Relaxed structures: AsNbO4

In AsNbO4, a fraction x of the As atoms was replaced by Sb. Every composition used one cell of 12 atoms with 2 of these sites, and the atoms and the lattice relaxed.

SbNbO4 (Pmn21), relaxed in PBE+D3(BJ) (VASP):
{"group": "Pmn2_1", "cell": {"a": 3.94, "b": 7.49, "c": 6.211}, "sites": [["Nb", "2a", 0, 0.8071, 0.6677], ["O", "2a", 0, 0.0538, 0.6931], ["O", "2a", 0, 0.2314, 0.0912], ["O", "2a", 0, 0.6871, 0.3805], ["O", "2a", 0, 0.6889, 0.918], ["Sb", "2a", 0, 0.3198, 0.7496]]}
